Relaxed structures: HfTaNbC3

The amount of N in HfTaNbC3 was varied, by putting it in place of one C atom (site 2 of 3) in cells of 30 and 12 atoms. In each cell the atoms and the lattice relaxed.

N substituting for C (site 2 of 3) in HfTaNbC3 (Imm2), 6.67% N, relaxed in PBEsol (VASP):
30
Lattice="-4.7591 -2.2472 -4.758 -4.7591 -2.2472 4.758 -6.3454 4.4941 0" pbc="T T T"
C -7.928 -0.004 -4.745
Ta -6.347 0.017 -3.176
Ta -9.504 0.056 -3.187
C -9.521 2.243 -3.157
C -6.353 -2.244 -3.149
Nb -7.904 -2.25 -1.558
C -11.099 -0.009 -1.627
C -7.929 -0.01 -1.615
C -4.759 0 -1.613
Nb -11.108 2.237 -1.574
Nb -7.932 2.247 -1.572
C -9.518 -2.247 0.011
C -6.349 -2.243 0.013
Hf -12.691 0 -0.009
Hf -9.511 -0.001 -0.009
Hf -6.343 0.003 -0.003
Hf -3.175 -0.003 -0.003
C -9.521 2.25 0.022
C -6.342 2.244 0.022
Ta -7.93 -2.264 1.582
C -11.101 0.004 1.601
C -7.924 -0.003 1.609
N -4.759 0 1.582
Ta -11.119 2.191 1.571
Ta -7.932 2.247 1.579
C -6.348 -2.238 3.143
C -9.524 2.256 3.131
Nb -9.514 0.009 3.184
Nb -6.373 0.003 3.2
Hf -4.766 -2.246 4.749

N substituting for C (site 2 of 3) in HfTaNbC3 (Imm2), 16.7% N, relaxed in PBEsol (VASP):
12
Lattice="-1.5822 -2.2496 -4.7527 1.5822 2.2496 -4.7527 3.1625 -4.4979 0" pbc="T T T"
Ta 1.574 -2.157 -7.933
C 0 -2.249 -6.369
C 3.163 -2.249 -6.371
Nb 0.014 0.01 -6.301
Hf 1.592 -2.261 -4.765
C 1.581 -4.498 -4.729
C 1.582 0 -4.738
C 0 -2.249 -3.162
N 3.163 -2.249 -3.169
Ta 0.008 -0.092 -3.18
Nb 1.568 -2.259 -1.549
Hf 3.152 -4.486 -0.013
